Monoclinic ZrTa3C4 from first principles

The starting structure is that of TaC (Fm-3m), with 1/4 of the Ta replaced by Zr in one ordered arrangement.

VASP relaxed the cell in r2SCAN, with PBE PAW potentials (C, Zr_sv, Ta_pv), a 520 eV cutoff, Gaussian smearing of 0.1 eV. A copy was also relaxed with PBEsol (VASP) and the machine-learned potential PET-OMat-S.

Computing times, on virtual CPUs of a shared server
Method | k-points | One run
r2SCAN (VASP) | 8×8×4 | not given
r2SCAN (GPAW) | 8×8×4 | 15 min on 8 CPUs
PBEsol (VASP) | 8×8×4 | not given
PET-OMat-S | n/a | under 1 s on 1 CPU
One run is the wall time to compute the 16-atom cell from scratch, at fixed geometry with those k-points, plus any analysis of its bands, orbitals and charges, which differs between methods.

The density of states is a broadened average over interpolated bands, and can be 20% or more from the value at the Fermi level itself. The formation energy's elemental references include diamond-cubic C. The k-mesh alone can make changes of about 3% in the density of states, so its trend here is hardly resolved.

The crystal is monoclinic (C2/m). Its primitive cell in POSCAR format:
ZrTa3C4
1.0
5.5323 -0.0006 -0.0005
3.6817 4.1294 -0.0005
-3.7037 -1.6596 8.0928
C Zr Ta
8 2 6
Direct
0.9938 0.9938 0.746
0.5 0.5 0
0.7493 0.7493 0.8695
0.0062 0.0062 0.254
0.2507 0.2507 0.1305
0.5 0.5 0.5
0.7507 0.7507 0.3793
0.2493 0.2493 0.6207
0.2482 0.2482 0.8731
0.7518 0.7518 0.1269
0.7483 0.7483 0.6234
0.4989 0.4989 0.748
0 0 0
0.2517 0.2517 0.3766
0.5011 0.5011 0.252
0 0 0.5

At 0 K, PET-OMat-S finds no imaginary vibration in a supercell of 64 atoms.

Method | Formation energy (eV/atom) | Volume per atom (Å³) | Bulk modulus (GPa) | Density of states within 0.4 eV of E_F (states/eV per atom)
r2SCAN | −0.824 | 11.56 | n/a | 0.27
PBEsol | −0.751 | 11.34 | n/a | 0.29
PET-OMat-S | −0.729 | 11.61 | 286 | n/a

It has no band gap in r2SCAN, and the states at the Fermi level are mainly Ta d.